Relaxed structures: PbCdSe2

A uniaxial stress strained PbCdSe2 along [11-20]. Positive strain is tensile. Indices refer to the conventional cell of the ordered crystal (P63mc). The atoms and the rest of the lattice relaxed, so that the only stress is the imposed one.

PbCdSe2 (P63mc), relaxed in LDA (SIESTA):
{"group": "P6_3mc", "cell": {"a": 4.167, "c": 15.353}, "sites": [["Cd", "2b", "1/3", "2/3", 0.5921], ["Pb", "2b", "1/3", "2/3", 0.8213], ["Se", "2b", "1/3", "2/3", 0.164], ["Se", "2b", "1/3", "2/3", 0.4225]]}

PbCdSe2 (P63mc), -1.5% uniaxial strain along [11-20], relaxed in r2SCAN (VASP):
{"group": "Cmc2_1", "cell": {"a": 4.183, "b": 7.418, "c": 15.672}, "sites": [["Cd", "4a", 0, 0.334, 0.9076], ["Pb", "4a", 0, 0.3273, 0.6754], ["Se", "4a", 0, 0.3359, 0.3394], ["Se", "4a", 0, 0.3414, 0.0776]]}

PbCdSe2 (P63mc), -1.5% uniaxial strain along [11-20], relaxed in PBEsol (VASP):
{"group": "Cmc2_1", "cell": {"a": 4.137, "b": 7.344, "c": 15.442}, "sites": [["Cd", "4a", 0, 0.3328, 0.9078], ["Pb", "4a", 0, 0.3274, 0.6779], ["Se", "4a", 0, 0.3372, 0.3365], ["Se", "4a", 0, 0.3417, 0.0778]]}

PbCdSe2 (P63mc), -1.5% uniaxial strain along [11-20], relaxed in LDA (SIESTA):
{"group": "Cmc2_1", "cell": {"a": 4.104, "b": 7.284, "c": 15.375}, "sites": [["Cd", "4a", 0, 0.3292, 0.9081], ["Pb", "4a", 0, 0.3253, 0.6789], ["Se", "4a", 0, 0.3406, 0.3357], ["Se", "4a", 0, 0.3442, 0.0773]]}

PbCdSe2 (P63mc), -3% uniaxial strain along [11-20], relaxed in r2SCAN (VASP):
{"group": "Cmc2_1", "cell": {"a": 4.12, "b": 7.479, "c": 15.692}, "sites": [["Cd", "4a", 0, 0.3338, 0.9079], ["Pb", "4a", 0, 0.321, 0.6756], ["Se", "4a", 0, 0.3392, 0.3391], ["Se", "4a", 0, 0.3495, 0.0774]]}

PbCdSe2 (P63mc), -3% uniaxial strain along [11-20], relaxed in PBEsol (VASP):
{"group": "Cmc2_1", "cell": {"a": 4.074, "b": 7.404, "c": 15.462}, "sites": [["Cd", "4a", 0, 0.3313, 0.9081], ["Pb", "4a", 0, 0.3212, 0.678], ["Se", "4a", 0, 0.3418, 0.3363], ["Se", "4a", 0, 0.3501, 0.0776]]}

PbCdSe2 (P63mc), -3% uniaxial strain along [11-20], relaxed in LDA (SIESTA):
{"group": "Cmc2_1", "cell": {"a": 4.042, "b": 7.349, "c": 15.388}, "sites": [["Cd", "4a", 0, 0.3249, 0.9085], ["Pb", "4a", 0, 0.3175, 0.679], ["Se", "4a", 0, 0.3479, 0.3355], ["Se", "4a", 0, 0.3545, 0.077]]}

PbCdSe2 (P63mc), -4.5% uniaxial strain along [11-20], relaxed in r2SCAN (VASP):
{"group": "Cmc2_1", "cell": {"a": 4.056, "b": 7.539, "c": 15.704}, "sites": [["Cd", "4a", 0, 0.3328, 0.9082], ["Pb", "4a", 0, 0.3153, 0.6758], ["Se", "4a", 0, 0.3433, 0.3388], ["Se", "4a", 0, 0.357, 0.0772]]}

PbCdSe2 (P63mc), -4.5% uniaxial strain along [11-20], relaxed in PBEsol (VASP):
{"group": "Cmc2_1", "cell": {"a": 4.011, "b": 7.462, "c": 15.479}, "sites": [["Cd", "4a", 0, 0.3294, 0.9085], ["Pb", "4a", 0, 0.3167, 0.6782], ["Se", "4a", 0, 0.3466, 0.3359], ["Se", "4a", 0, 0.3566, 0.0773]]}

PbCdSe2 (P63mc), -4.5% uniaxial strain along [11-20], relaxed in LDA (SIESTA):
{"group": "Cmc2_1", "cell": {"a": 3.979, "b": 7.407, "c": 15.394}, "sites": [["Cd", "4a", 0, 0.32, 0.909], ["Pb", "4a", 0, 0.3104, 0.6791], ["Se", "4a", 0, 0.3557, 0.3353], ["Se", "4a", 0, 0.3638, 0.0766]]}

PbCdSe2 (P63mc), -4.5% uniaxial strain along [11-20], other dimensions held, relaxed in r2SCAN (VASP):
{"group": "Cmc2_1", "cell": {"a": 4.056, "b": 7.356, "c": 15.644}, "sites": [["Cd", "4a", 0, 0.3288, 0.9089], ["Pb", "4a", 0, 0.3211, 0.6773], ["Se", "4a", 0, 0.3441, 0.3368], ["Se", "4a", 0, 0.3499, 0.0769]]}

PbCdSe2 (P63mc), -4.5% uniaxial strain along [11-20], other dimensions held, relaxed in PBEsol (VASP):
{"group": "Cmc2_1", "cell": {"a": 4.011, "b": 7.275, "c": 15.418}, "sites": [["Cd", "4a", 0, 0.3252, 0.9093], ["Pb", "4a", 0, 0.32, 0.6796], ["Se", "4a", 0, 0.3474, 0.3342], ["Se", "4a", 0, 0.3516, 0.077]]}

PbCdSe2 (P63mc), -4.5% uniaxial strain along [11-20], other dimensions held, relaxed in LDA (SIESTA):
{"group": "Cmc2_1", "cell": {"a": 3.979, "b": 7.217, "c": 15.353}, "sites": [["Cd", "4a", 0, 0.3103, 0.9101], ["Pb", "4a", 0, 0.3059, 0.6802], ["Se", "4a", 0, 0.3614, 0.3339], ["Se", "4a", 0, 0.3661, 0.0758]]}
